Relaxed structures from a DFT study of Zr on Si's site in SiO2 (P3221)

They can include metastable forms and reference structures, such as a clean host or a free molecule. Learned potentials proposed many of the starting structures, and made any amorphous part.

A periodic cell (48 O, 23 Si and 1 Zr atoms, charge +2), relaxed in DD-RSH-CAM:
72
Lattice="-4.9196 -8.521 0 -9.8392 0 0 0 0 -10.8317" pbc="T T T"
Si -6.103 -1.956 -10.821
Si -10.845 -2.142 -10.649
O -11.934 -5.71 -10.308
O -7.096 -6.268 -10.056
O -4.71 -1.706 -10.1
O -9.625 -6.8 -9.768
O -4.449 -6.646 -9.665
O -7.115 -2.575 -9.72
O -2.234 -2.538 -9.724
O -9.595 -1.635 -9.603
Si -11.051 -6.435 -9.182
Si -5.924 -6.293 -9.049
Si -3.575 -2.014 -9.03
Si -8.438 -2.555 -8.906
O -11.944 -7.708 -8.784
O -9.02 -3.895 -8.369
O -3.168 -0.662 -8.287
O -5.744 -5.03 -8.152
O -6.001 -7.617 -8.088
Zr -13.621 -8.139 -8.037
O -4.09 -3.063 -7.957
O -10.91 -5.523 -7.88
O -8.158 -1.591 -7.5
Si -7.187 -8.432 -7.239
Si -9.953 -4.47 -7.172
Si -4.941 -4.104 -7.119
O -6.913 -1.184 -6.947
O -10.765 -3.313 -6.461
O -8.11 -7.474 -6.414
O -13.491 -7.378 -6.366
O -1.327 -0.828 -6.354
O -6.097 -3.457 -6.249
O -8.98 -5.094 -6.102
O -4.001 -4.905 -6.134
Si -1.38 -2.167 -5.458
Si -6.487 -2.108 -5.548
Si -8.442 -6.357 -5.316
Si -3.597 -6.186 -5.282
O -2.865 -2.396 -4.962
O -11.98 -6.014 -4.681
O -7.806 -2.193 -4.726
O -5.266 -1.566 -4.674
O -7.09 -6.015 -4.575
O -9.544 -6.826 -4.272
O -10.282 -1.962 -4.199
O -4.609 -6.561 -4.121
Si -3.967 -2.119 -3.848
Si -10.921 -6.44 -3.561
Si -6.052 -6.449 -3.454
Si -8.848 -2.121 -3.529
O -4.338 -3.483 -3.095
O -6.473 -7.825 -2.786
O -11.415 -7.743 -2.792
O -8.823 -3.478 -2.712
O -3.385 -1.131 -2.743
O -8.482 -0.908 -2.568
O -10.75 -5.218 -2.536
O -6.02 -5.32 -2.34
Si -12.442 -8.424 -1.795
Si -5.094 -4.138 -1.849
Si -2.429 -0.225 -1.839
Si -9.682 -4.361 -1.711
O -13.327 -7.274 -1.118
O -5.966 -3.018 -1.149
O -8.287 -7.892 -0.877
O -8.724 -5.344 -0.931
O -1.423 -1.022 -0.859
O -4.124 -4.755 -0.72
O -10.317 -3.405 -0.595
O -6.74 -0.642 -0.609
Si -3.504 -6.068 -0.103
Si -8.466 -6.588 -0.006

A periodic cell (48 O, 23 Si and 1 Zr atoms), relaxed in DD-RSH-CAM:
72
Lattice="-4.9196 -8.521 0 -9.8392 0 0 0 0 -10.8317" pbc="T T T"
Si -13.444 -6.255 -10.828
Si -6.124 -1.992 -10.792
O -11.985 -5.959 -10.259
O -9.599 -2.033 -10.282
O -7.049 -5.99 -10.116
O -4.726 -1.699 -10.094
O -9.511 -6.676 -9.757
O -2.276 -2.523 -9.799
O -7.147 -2.527 -9.686
O -4.582 -6.671 -9.628
Si -10.966 -6.5 -9.155
Si -8.634 -2.483 -9.103
Si -6.016 -6.413 -8.969
Si -3.633 -2.186 -9.046
O -11.481 -7.905 -8.642
O -9.067 -3.878 -8.47
O -6.476 -7.768 -8.275
O -4.127 -3.493 -8.294
O -3.403 -1.037 -7.978
O -10.936 -5.503 -7.897
O -5.922 -5.273 -7.854
O -8.749 -1.421 -7.932
Si -9.971 -4.406 -7.26
Si -5.055 -4.125 -7.166
Zr -7.683 -0.006 -7.213
Si -2.471 -0.005 -7.216
O -10.836 -3.257 -6.571
O -8.323 -7.494 -6.457
O -13.667 -7.109 -6.501
O -6.019 -3.027 -6.527
O -1.561 -0.764 -6.155
O -9.044 -5.039 -6.131
O -4.153 -4.655 -5.955
O -6.555 -0.622 -5.788
Si -10.93 -2.115 -5.458
Si -8.55 -6.349 -5.383
Si -3.714 -6.051 -5.327
Si -6.04 -2.026 -5.271
O -9.493 -1.854 -4.805
O -12.065 -6.008 -4.745
O -4.58 -1.855 -4.678
O -7.192 -6.019 -4.628
O -9.643 -6.836 -4.336
O -2.118 -2.537 -4.306
O -7.056 -2.56 -4.161
O -4.675 -6.506 -4.148
Si -11.04 -6.537 -3.638
Si -8.518 -2.265 -3.6
Si -3.517 -2.279 -3.583
Si -6.122 -6.398 -3.515
O -11.571 -7.847 -2.913
O -6.494 -7.801 -2.871
O -9.056 -3.594 -2.926
O -4.053 -3.59 -2.855
O -10.846 -5.422 -2.526
O -8.478 -1.09 -2.519
O -3.388 -1.099 -2.518
O -6.056 -5.259 -2.408
Si -9.961 -4.306 -1.835
Si -5.041 -4.214 -1.767
Si -7.567 0 -1.797
Si -2.495 -0.002 -1.796
O -10.981 -3.262 -1.2
O -13.395 -7.425 -1.081
O -8.311 -7.42 -1.083
O -5.93 -3.097 -1.082
O -8.981 -4.932 -0.739
O -4.144 -4.925 -0.668
O -6.661 -0.679 -0.676
O -1.589 -0.726 -0.71
Si -11.048 -2.134 -0.08
Si -8.445 -6.245 -0.015

A periodic cell (48 O, 23 Si and 1 Zr atoms, charge -1, net moment 1 μB), relaxed in DD-RSH-CAM:
72
Lattice="-4.9196 -8.521 0 -9.8392 0 0 0 0 -10.8317" pbc="T T T"
Si -13.423 -6.281 -10.799
Si -6.125 -1.975 -10.749
O -9.561 -2.182 -10.467
O -11.974 -6.026 -10.203
O -7.031 -5.961 -10.165
O -4.699 -1.714 -10.095
O -2.249 -2.538 -9.819
O -9.47 -6.623 -9.745
O -4.594 -6.669 -9.626
O -7.162 -2.465 -9.644
Si -10.93 -6.595 -9.113
Si -8.688 -2.371 -9.145
Si -6.028 -6.389 -8.987
Si -3.605 -2.196 -9.048
O -11.297 -8.047 -8.669
O -9.076 -3.75 -8.423
O -6.517 -7.728 -8.293
O -4.081 -3.504 -8.284
O -8.969 -1.144 -8.231
O -3.374 -1.038 -7.994
O -10.879 -5.534 -7.896
O -5.943 -5.226 -7.898
Si -9.959 -4.397 -7.264
Si -5.041 -4.128 -7.169
Zr -7.677 -0.01 -7.22
Si -2.459 -0.002 -7.22
O -10.861 -3.296 -6.539
O -5.96 -2.99 -6.537
O -8.291 -7.485 -6.445
O -13.877 -7.374 -6.225
O -9.002 -5.02 -6.148
O -1.599 -0.796 -6.145
O -4.161 -4.774 -6.008
O -6.377 -0.476 -5.765
Si -8.524 -6.331 -5.387
Si -10.948 -2.134 -5.449
Si -3.766 -6.156 -5.296
Si -6.011 -1.928 -5.321
O -12.081 -6.062 -4.794
O -9.514 -1.853 -4.81
O -4.551 -1.901 -4.688
O -7.168 -5.992 -4.615
O -9.618 -6.815 -4.342
O -2.111 -2.562 -4.272
O -7.055 -2.496 -4.229
O -4.641 -6.36 -3.978
Si -11.044 -6.553 -3.689
Si -3.523 -2.301 -3.567
Si -8.505 -2.24 -3.635
Si -6.13 -6.354 -3.463
O -11.549 -7.839 -2.904
O -6.502 -7.783 -2.869
O -9.039 -3.568 -2.945
O -4.08 -3.589 -2.81
O -10.848 -5.413 -2.598
O -8.468 -1.075 -2.542
O -3.394 -1.099 -2.521
O -6.131 -5.239 -2.323
Si -9.977 -4.3 -1.89
Si -7.551 -0.001 -1.802
Si -2.498 -0.003 -1.8
Si -5.054 -4.225 -1.715
O -11.058 -3.288 -1.285
O -13.383 -7.444 -1.063
O -8.314 -7.426 -1.082
O -5.928 -3.111 -1.012
O -9.005 -4.938 -0.795
O -4.12 -4.953 -0.655
O -6.633 -0.688 -0.699
O -1.587 -0.746 -0.728
Si -11.053 -2.177 -0.142
Si -8.444 -6.223 -0.037

A periodic cell (48 O, 23 Si and 1 Zr atoms, charge -3, net moment 1 μB), relaxed in DD-RSH-CAM:
72
Lattice="-4.9196 -8.521 0 -9.8392 0 0 0 0 -10.8317" pbc="T T T"
Si -3.666 -6.199 -10.828
Si -8.678 -6.259 -10.724
Si -6.07 -1.827 -10.477
O -9.541 -2.012 -10.408
O -4.412 -1.962 -10.323
O -12.105 -5.833 -10.212
O -7.242 -6.036 -10.056
O -7.227 -2.882 -9.937
O -4.749 -6.688 -9.755
O -9.755 -6.571 -9.641
O -2.085 -2.535 -9.64
Si -8.581 -2.499 -9.201
Si -6.112 -6.422 -9.003
Si -3.546 -2.246 -9.041
O -6.14 -0.99 -9.032
Si -11.258 -6.506 -8.911
O -9.107 -3.851 -8.51
O -6.518 -7.773 -8.268
O -4.1 -3.512 -8.246
O -8.667 -1.395 -8.102
O -5.966 -5.268 -7.913
O -11.186 -5.17 -7.927
O -3.358 -1.094 -7.944
Zr -7.184 -0.083 -7.641
Si -10.039 -4.307 -7.31
Si -5.044 -4.198 -7.169
Si -2.479 -0.014 -7.196
O -13.471 -7.423 -6.532
O -10.73 -3.11 -6.509
O -8.329 -7.495 -6.449
O -5.987 -3.14 -6.443
O -9.125 -5.054 -6.215
O -4.159 -4.897 -6.053
O -1.574 -0.681 -6.067
O -6.347 -0.601 -5.835
Si -3.719 -6.326 -5.452
Si -8.606 -6.323 -5.426
Si -10.854 -2.005 -5.393
Si -5.986 -2.005 -5.297
O -12.166 -6.066 -4.687
O -4.507 -1.975 -4.696
O -9.454 -1.738 -4.696
O -7.266 -5.97 -4.633
O -9.676 -6.796 -4.352
O -4.789 -6.65 -4.281
O -7.022 -2.49 -4.158
O -2.031 -2.473 -4.243
Si -11.073 -6.522 -3.644
Si -3.451 -2.22 -3.552
Si -6.135 -6.274 -3.54
Si -8.451 -2.189 -3.536
O -9.033 -3.515 -2.87
O -11.488 -7.817 -2.836
O -3.896 -3.468 -2.699
O -6.566 -7.527 -2.646
O -10.862 -5.331 -2.611
O -5.972 -4.999 -2.614
O -3.367 -0.915 -2.639
O -8.405 -1.036 -2.448
Si -9.994 -4.259 -1.837
Si -12.408 -8.476 -1.704
Si -7.494 -8.423 -1.711
Si -5.065 -4.003 -1.722
O -11.036 -3.229 -1.207
O -13.372 -7.345 -1.113
O -5.912 -2.858 -1.097
O -8.503 -7.481 -0.929
O -9.078 -4.971 -0.754
O -4.301 -4.904 -0.657
O -1.681 -0.731 -0.684
O -6.602 -0.584 -0.586
Si -11.03 -2.12 -0.055

A periodic cell (48 O, 23 Si and 1 Zr atoms, charge +1, net moment 1 μB), relaxed in DD-RSH-CAM:
72
Lattice="-4.9196 -8.521 0 -9.8392 0 0 0 0 -10.8317" pbc="T T T"
Si -8.603 -6.254 -10.798
Si -6.036 -1.953 -10.787
O -9.581 -2.1 -10.397
O -12.103 -6.201 -10.136
O -7.257 -5.893 -10.029
O -4.715 -1.588 -9.966
O -4.78 -6.596 -9.797
O -7.114 -2.613 -9.808
O -2.258 -2.512 -9.805
O -9.643 -6.812 -9.715
Si -8.589 -2.499 -9.227
Si -11.053 -6.583 -9.032
Si -6.12 -6.322 -9.001
Si -3.589 -2.179 -9.003
O -9.055 -3.838 -8.486
O -6.508 -7.704 -8.301
O -4.11 -3.509 -8.315
O -11.591 -7.938 -8.232
O -8.673 -1.338 -8.15
O -10.94 -5.507 -7.873
O -5.94 -5.233 -7.851
O -3.242 -1.143 -7.835
Si -9.889 -4.465 -7.285
Si -5.064 -4.085 -7.182
Si -2.327 -0.028 -7.199
O -6.01 -2.956 -6.568
O -13.716 -7.035 -6.544
O -10.709 -3.347 -6.48
Zr -8.532 -0.397 -6.542
O -8.913 -5.186 -6.269
O -1.113 -0.76 -6.341
O -8.109 -7.672 -6.216
O -4.171 -4.585 -5.944
O -6.852 -0.696 -5.678
Si -10.834 -2.138 -5.481
Si -3.715 -5.986 -5.354
Si -8.473 -6.394 -5.334
Si -6.074 -2.025 -5.272
O -9.335 -1.813 -4.873
O -12.067 -6.01 -4.794
O -4.622 -1.736 -4.705
O -7.179 -5.929 -4.544
O -2.108 -2.314 -4.397
O -9.642 -6.8 -4.34
O -4.663 -6.518 -4.185
O -6.995 -2.71 -4.14
Si -11.059 -6.535 -3.668
Si -8.425 -2.341 -3.563
Si -3.524 -2.155 -3.633
Si -6.075 -6.332 -3.474
O -9.137 -3.609 -2.959
O -3.946 -3.532 -2.959
O -11.568 -7.855 -2.94
O -6.471 -7.722 -2.814
O -10.934 -5.412 -2.557
O -8.394 -1.151 -2.522
O -3.388 -1.012 -2.541
O -5.936 -5.178 -2.395
Si -7.421 -8.457 -1.771
Si -10.069 -4.301 -1.846
Si -4.873 -4.147 -1.807
Si -7.534 -0.007 -1.797
O -11.078 -3.209 -1.278
O -13.432 -7.462 -1.133
O -8.354 -7.384 -1.06
O -5.684 -2.983 -1.107
O -3.952 -4.901 -0.755
O -9.182 -4.95 -0.687
O -1.611 -0.684 -0.687
O -6.628 -0.638 -0.643
Si -1.226 -2.116 -0.118
Si -3.666 -6.292 -0.049

A periodic cell (48 O, 23 Si and 1 Zr atoms, charge +2), relaxed in HSE06:
72
Lattice="-4.9196 -8.521 0 -9.8392 0 0 0 0 -10.8317" pbc="T T T"
Si -10.851 -2.05 -10.614
O -7.073 -6.268 -10.177
O -11.881 -5.646 -10.249
O -4.667 -1.732 -10.171
O -7.075 -2.675 -9.768
O -9.596 -6.858 -9.722
O -4.444 -6.555 -9.623
O -2.188 -2.516 -9.629
O -9.541 -1.592 -9.573
Si -11.035 -6.473 -9.131
Si -5.975 -6.261 -9.07
Si -3.602 -2.035 -9.008
Si -8.386 -2.594 -8.911
O -11.983 -7.752 -8.809
O -9.023 -3.946 -8.409
O -6.059 -7.64 -8.159
O -3.305 -0.667 -8.209
Zr -13.694 -8.195 -8.105
O -5.93 -5.014 -8.101
O -4.151 -3.13 -7.976
O -10.878 -5.619 -7.77
O -8.063 -1.615 -7.512
Si -7.256 -8.389 -7.235
Si -9.948 -4.464 -7.15
Si -4.98 -4.167 -7.083
O -6.731 -1.275 -7.019
O -10.792 -3.245 -6.555
O -13.5 -7.565 -6.362
O -8.155 -7.355 -6.445
O -1.36 -0.748 -6.324
O -3.959 -5.058 -6.242
O -8.966 -4.95 -5.99
O -6.024 -3.532 -6.046
Si -6.443 -2.088 -5.518
Si -1.407 -2.141 -5.482
Si -13.379 -6.311 -5.327
Si -8.385 -6.261 -5.273
O -2.907 -2.437 -5.017
O -11.88 -6.093 -4.795
O -7.822 -2.069 -4.756
O -6.961 -5.955 -4.615
O -5.253 -1.483 -4.609
O -9.424 -6.775 -4.156
O -10.33 -1.957 -4.184
O -4.501 -6.626 -4.077
Si -3.972 -2.173 -3.841
Si -10.892 -6.451 -3.566
Si -5.985 -6.503 -3.459
Si -8.862 -2.095 -3.539
O -4.376 -3.603 -3.198
O -6.504 -7.918 -2.908
O -11.413 -7.774 -2.815
O -8.802 -3.515 -2.788
O -3.346 -1.296 -2.647
O -10.844 -5.189 -2.538
O -8.55 -0.906 -2.498
O -5.975 -5.457 -2.237
Si -5.091 -4.174 -1.869
Si -12.459 -8.404 -1.778
Si -2.463 -0.215 -1.843
Si -9.742 -4.305 -1.747
O -5.997 -2.997 -1.266
O -13.316 -7.209 -1.097
O -8.417 -7.813 -1.028
O -8.809 -5.239 -0.859
O -4.07 -4.647 -0.69
O -10.39 -3.256 -0.703
O -1.452 -0.822 -0.71
O -6.748 -0.617 -0.573
Si -3.466 -5.989 -0.068
Si -8.509 -6.562 -0.041
Si -6.09 -1.976 -0.04

A periodic cell (48 O, 23 Si and 1 Zr atoms, charge -2), relaxed in HSE06:
72
Lattice="-4.9196 -8.521 0 -9.8392 0 0 0 0 -10.8317" pbc="T T T"
Si -8.498 -6.369 -10.807
O -9.459 -1.817 -10.253
O -7.045 -6.081 -10.174
O -11.917 -5.966 -10.233
O -4.58 -1.806 -10.186
O -7.061 -2.781 -10.013
O -9.493 -6.88 -9.669
O -4.567 -6.688 -9.675
O -2.112 -2.5 -9.688
Si -10.971 -6.605 -9.055
Si -8.353 -2.261 -9.083
Si -6.008 -6.45 -8.991
Si -3.546 -2.208 -9.026
O -11.586 -7.968 -8.566
O -8.998 -3.677 -8.476
O -6.473 -7.803 -8.265
O -4.053 -3.542 -8.285
O -3.477 -1.005 -7.973
O -10.821 -5.475 -7.908
O -5.959 -5.257 -7.907
Si -9.959 -4.241 -7.311
Si -7.51 -8.435 -7.187
Si -5.076 -4.118 -7.183
Zr -7.967 -0.285 -7.219
O -13.536 -6.954 -6.806
O -8.494 -7.264 -6.674
O -10.972 -3.195 -6.652
O -9.593 -1.191 -6.749
O -6.064 -2.979 -6.616
O -9.025 -4.8 -6.088
O -4.26 -4.641 -5.893
O -1.923 -0.553 -5.896
O -6.686 -0.622 -5.758
Si -10.728 -1.86 -5.668
Si -8.569 -6.202 -5.468
Si -3.68 -6.096 -5.482
Si -6.066 -2.011 -5.296
O -12.06 -5.984 -4.796
O -7.129 -6.025 -4.765
O -4.573 -1.846 -4.75
O -2.007 -2.513 -4.468
O -9.551 -1.852 -4.493
O -9.596 -6.736 -4.342
O -4.635 -6.742 -4.34
O -7.008 -2.669 -4.157
Si -3.383 -2.31 -3.753
Si -11.041 -6.508 -3.673
Si -6.056 -6.474 -3.653
Si -8.456 -2.366 -3.497
O -11.527 -7.882 -2.987
O -3.84 -3.705 -3.036
O -6.499 -7.818 -2.908
O -8.904 -3.761 -2.825
O -5.904 -5.297 -2.564
O -3.37 -1.178 -2.57
O -10.921 -5.418 -2.489
O -8.318 -1.242 -2.337
Si -4.88 -4.225 -1.934
Si -9.962 -4.345 -1.773
Si -7.445 -0.024 -1.777
Si -2.512 -0.047 -1.838
O -5.736 -2.992 -1.381
O -8.4 -7.482 -1.142
O -13.32 -7.426 -1.115
O -10.903 -3.202 -1.149
O -4.075 -4.907 -0.711
O -1.585 -0.683 -0.688
O -6.444 -0.594 -0.652
O -9.088 -5.024 -0.611
Si -5.984 -2.044 -0.102
Si -13.377 -6.251 -0.007
Si -10.912 -2.054 -0.01

A periodic cell (48 O, 23 Si and 1 Zr atoms, charge +2), relaxed in DD-RSH-CAM:
72
Lattice="-4.9196 -8.521 0 -9.8392 0 0 0 0 -10.8317" pbc="T T T"
Si -10.842 -2.098 -10.628
O -11.969 -5.721 -10.285
O -4.769 -1.701 -10.057
O -7.16 -6.21 -10.036
O -9.675 -6.842 -9.791
O -7.173 -2.626 -9.785
O -4.513 -6.62 -9.661
O -2.257 -2.471 -9.733
O -9.605 -1.584 -9.546
Si -11.093 -6.484 -9.178
Si -5.978 -6.238 -9.041
Si -3.602 -1.983 -9.02
Si -8.443 -2.554 -8.897
O -12.02 -7.738 -8.788
O -9.065 -3.878 -8.367
O -3.221 -0.619 -8.281
O -5.785 -4.955 -8.174
Zr -13.713 -8.164 -8.063
O -6.063 -7.55 -8.059
O -10.905 -5.587 -7.872
O -4.057 -3.055 -7.939
O -8.09 -1.585 -7.517
Si -7.209 -8.435 -7.229
Si -9.963 -4.515 -7.175
Si -4.893 -4.128 -7.125
O -6.809 -1.309 -6.985
O -1.277 -0.89 -6.482
O -10.793 -3.396 -6.426
O -8.104 -7.566 -6.287
O -13.478 -7.517 -6.344
O -3.923 -5.039 -6.279
O -8.944 -5.147 -6.153
O -5.958 -3.526 -6.122
Si -1.359 -2.176 -5.498
Si -6.434 -2.148 -5.533
Si -8.433 -6.363 -5.28
Si -13.407 -6.265 -5.328
O -2.845 -2.341 -4.977
O -11.967 -6.053 -4.706
O -7.758 -2.259 -4.716
O -5.247 -1.536 -4.651
O -7.077 -5.977 -4.574
O -10.236 -1.917 -4.268
O -9.527 -6.757 -4.2
O -4.603 -6.549 -4.163
Si -3.941 -2.093 -3.845
Si -10.932 -6.394 -3.538
Si -6.031 -6.429 -3.47
Si -8.828 -2.108 -3.55
O -4.286 -3.472 -3.106
O -6.457 -7.806 -2.805
O -11.412 -7.677 -2.732
O -8.855 -3.439 -2.688
O -3.362 -1.117 -2.725
O -8.457 -0.874 -2.619
O -10.815 -5.136 -2.542
O -5.984 -5.303 -2.354
Si -5.058 -4.121 -1.865
Si -12.453 -8.405 -1.787
Si -2.4 -0.202 -1.838
Si -9.721 -4.327 -1.698
O -5.927 -2.99 -1.179
O -13.372 -7.293 -1.087
O -8.79 -5.365 -0.956
O -8.255 -7.886 -0.862
O -1.377 -0.989 -0.863
O -4.115 -4.746 -0.722
O -6.764 -0.647 -0.61
O -10.301 -3.377 -0.542
Si -3.537 -6.07 -0.089
Si -8.505 -6.585 -0.007
Si -6.128 -1.964 0.001

A periodic cell (48 O, 23 Si and 1 Zr atoms, charge -2), relaxed in DD-RSH-CAM:
72
Lattice="-4.9196 -8.521 0 -9.8392 0 0 0 0 -10.8317" pbc="T T T"
Si -8.513 -6.396 -10.805
O -11.981 -5.975 -10.19
O -9.527 -1.841 -10.204
O -7.11 -6.092 -10.109
O -7.134 -2.756 -10.068
O -4.663 -1.822 -10.126
O -9.565 -6.866 -9.728
O -4.626 -6.67 -9.724
O -2.187 -2.481 -9.748
Si -10.993 -6.579 -9.054
Si -8.377 -2.257 -9.102
Si -6.019 -6.419 -8.989
Si -3.571 -2.175 -9.031
O -11.588 -7.91 -8.511
O -8.977 -3.647 -8.458
O -6.452 -7.734 -8.215
O -4.036 -3.467 -8.231
O -10.782 -5.434 -7.957
O -3.427 -0.948 -8.043
O -5.893 -5.216 -7.95
Si -9.919 -4.244 -7.319
Si -7.48 -8.432 -7.2
Si -5.043 -4.108 -7.178
Zr -7.955 -0.303 -7.206
O -13.517 -6.993 -6.758
O -9.551 -1.221 -6.703
O -8.462 -7.314 -6.624
O -10.902 -3.222 -6.623
O -6.027 -3.018 -6.57
O -8.994 -4.863 -6.147
O -1.887 -0.607 -5.97
O -4.239 -4.676 -5.925
O -6.669 -0.675 -5.779
Si -10.707 -1.884 -5.674
Si -8.587 -6.231 -5.468
Si -3.703 -6.113 -5.472
Si -6.074 -2.043 -5.283
O -7.199 -6.05 -4.705
O -12.13 -5.999 -4.734
O -4.612 -1.879 -4.695
O -2.044 -2.489 -4.522
O -9.594 -1.873 -4.466
O -9.665 -6.71 -4.395
O -4.708 -6.724 -4.383
O -7.056 -2.66 -4.18
Si -3.378 -2.29 -3.759
Si -11.058 -6.475 -3.668
Si -6.078 -6.443 -3.647
Si -8.471 -2.337 -3.503
O -3.808 -3.646 -2.994
O -11.512 -7.816 -2.935
O -6.482 -7.75 -2.849
O -8.899 -3.688 -2.775
O -5.861 -5.243 -2.625
O -3.312 -1.132 -2.627
O -10.876 -5.371 -2.534
O -8.288 -1.187 -2.403
Si -4.844 -4.224 -1.943
Si -9.933 -4.344 -1.773
Si -7.422 -0.019 -1.781
Si -2.476 -0.046 -1.84
O -5.69 -3.037 -1.327
O -13.282 -7.473 -1.062
O -8.347 -7.532 -1.085
O -10.869 -3.255 -1.095
O -4.06 -4.975 -0.774
O -9.059 -5.087 -0.676
O -1.562 -0.744 -0.743
O -6.438 -0.649 -0.702
Si -6.008 -2.068 -0.105
Si -13.395 -6.276 -0.01
Si -10.936 -2.084 -0.014

A periodic cell (48 O, 23 Si and 1 Zr atoms, charge -1, atomic moments summing to 0.6 μB), relaxed in r2SCAN:
72
Lattice="-4.9196 -8.521 0 -9.8392 0 0 0 0 -10.8317" pbc="T T T"
Si -13.407 -6.247 -10.797
Si -6.108 -1.945 -10.753
O -9.482 -2.143 -10.524
O -11.907 -6.029 -10.247
O -6.967 -5.946 -10.214
O -4.623 -1.715 -10.165
O -9.397 -6.663 -9.668
O -2.156 -2.552 -9.744
O -4.528 -6.679 -9.565
O -7.099 -2.482 -9.592
Si -10.909 -6.636 -9.098
Si -8.663 -2.388 -9.146
Si -6.016 -6.422 -8.983
Si -3.583 -2.238 -9.045
O -11.294 -8.126 -8.7
O -9.086 -3.806 -8.47
O -6.541 -7.807 -8.361
O -4.108 -3.592 -8.351
O -9.022 -1.176 -8.196
O -3.436 -1.108 -7.914
O -10.913 -5.584 -7.843
O -6.006 -5.28 -7.837
Si -9.994 -4.389 -7.263
Si -5.074 -4.135 -7.17
Zr -7.712 -0.011 -7.221
Si -2.505 -0.002 -7.219
O -10.925 -3.243 -6.599
O -5.991 -2.939 -6.591
O -8.356 -7.415 -6.525
O -13.925 -7.339 -6.263
O -9.03 -4.933 -6.082
O -1.625 -0.717 -6.073
O -4.171 -4.718 -5.96
O -6.375 -0.398 -5.735
Si -10.937 -2.102 -5.453
Si -8.503 -6.289 -5.391
Si -3.74 -6.138 -5.294
Si -5.991 -1.888 -5.336
O -9.449 -1.844 -4.87
O -12.017 -6.044 -4.845
O -4.479 -1.86 -4.766
O -7.076 -5.98 -4.691
O -9.542 -6.814 -4.272
O -2.048 -2.578 -4.222
O -6.988 -2.495 -4.187
O -4.561 -6.398 -3.922
Si -11.027 -6.582 -3.684
Si -8.489 -2.276 -3.638
Si -3.513 -2.324 -3.577
Si -6.095 -6.395 -3.476
O -11.574 -7.913 -2.963
O -9.06 -3.647 -3.01
O -6.519 -7.855 -2.936
O -4.116 -3.649 -2.88
O -10.913 -5.469 -2.517
O -8.524 -1.131 -2.49
O -3.452 -1.148 -2.462
O -6.166 -5.294 -2.296
Si -10.015 -4.304 -1.882
Si -7.593 -0.001 -1.802
Si -2.535 -0.002 -1.801
Si -5.093 -4.221 -1.723
O -11.094 -3.233 -1.313
O -13.44 -7.388 -1.116
O -8.371 -7.376 -1.142
O -5.993 -3.056 -1.09
O -9.039 -4.878 -0.724
O -1.603 -0.673 -0.663
O -4.142 -4.875 -0.591
O -6.659 -0.614 -0.64
Si -11.018 -2.136 -0.13
Si -8.433 -6.201 -0.026

A periodic cell (48 O and 24 Si atoms), relaxed in DD-RSH-CAM:
72
Lattice="-4.9196 -8.521 0 -9.8392 0 0 0 0 -10.8317" pbc="T T T"
Si -13.459 -6.324 -10.82
Si -8.551 -6.321 -10.827
Si -10.991 -2.054 -10.822
Si -6.074 -2.083 -10.825
O -9.566 -1.819 -10.159
O -4.655 -1.832 -10.151
O -7.136 -6.065 -10.145
O -12.049 -6.042 -10.142
O -9.594 -6.752 -9.702
O -4.67 -6.746 -9.699
O -7.113 -2.51 -9.695
O -2.188 -2.482 -9.689
Si -11.005 -6.483 -9.022
Si -6.086 -6.487 -9.023
Si -8.531 -2.247 -9.025
Si -3.608 -2.237 -9.02
O -11.499 -7.818 -8.32
O -6.558 -7.823 -8.301
O -9.02 -3.576 -8.303
O -4.078 -3.574 -8.299
O -10.883 -5.333 -7.928
O -5.969 -5.318 -7.946
O -8.419 -1.086 -7.942
O -3.511 -1.067 -7.944
Si -12.423 -8.517 -7.231
Si -7.512 -8.509 -7.221
Si -5.032 -4.256 -7.219
Si -9.967 -4.248 -7.213
O -13.361 -7.445 -6.529
O -8.437 -7.404 -6.545
O -5.938 -3.156 -6.521
O -10.89 -3.149 -6.531
O -4.144 -4.971 -6.11
O -9.077 -4.937 -6.086
O -6.58 -0.681 -6.13
O -1.709 -0.684 -6.092
Si -8.59 -6.295 -5.413
Si -3.672 -6.319 -5.415
Si -6.126 -2.029 -5.419
Si -1.231 -2.034 -5.408
O -12.116 -6.069 -4.696
O -7.194 -6.053 -4.694
O -9.693 -1.776 -4.663
O -4.769 -1.763 -4.637
O -7.226 -2.503 -4.375
O -9.65 -6.777 -4.329
O -4.738 -6.788 -4.331
O -2.305 -2.518 -4.344
Si -11.042 -6.513 -3.608
Si -6.13 -6.531 -3.611
Si -3.68 -2.259 -3.589
Si -8.596 -2.243 -3.615
O -11.499 -7.852 -2.884
O -6.614 -7.877 -2.916
O -9.048 -3.59 -2.9
O -4.15 -3.621 -2.915
O -10.898 -5.36 -2.519
O -5.975 -5.408 -2.493
O -3.501 -1.152 -2.457
O -8.419 -1.11 -2.511
Si -9.967 -4.288 -1.803
Si -5.049 -4.317 -1.802
Si -7.488 -0.043 -1.788
Si -2.582 -0.044 -1.786
O -13.329 -7.494 -1.059
O -8.426 -7.478 -1.082
O -10.886 -3.204 -1.089
O -5.969 -3.239 -1.082
O -9.043 -4.993 -0.714
O -4.108 -5 -0.716
O -6.559 -0.75 -0.709
O -1.635 -0.713 -0.694
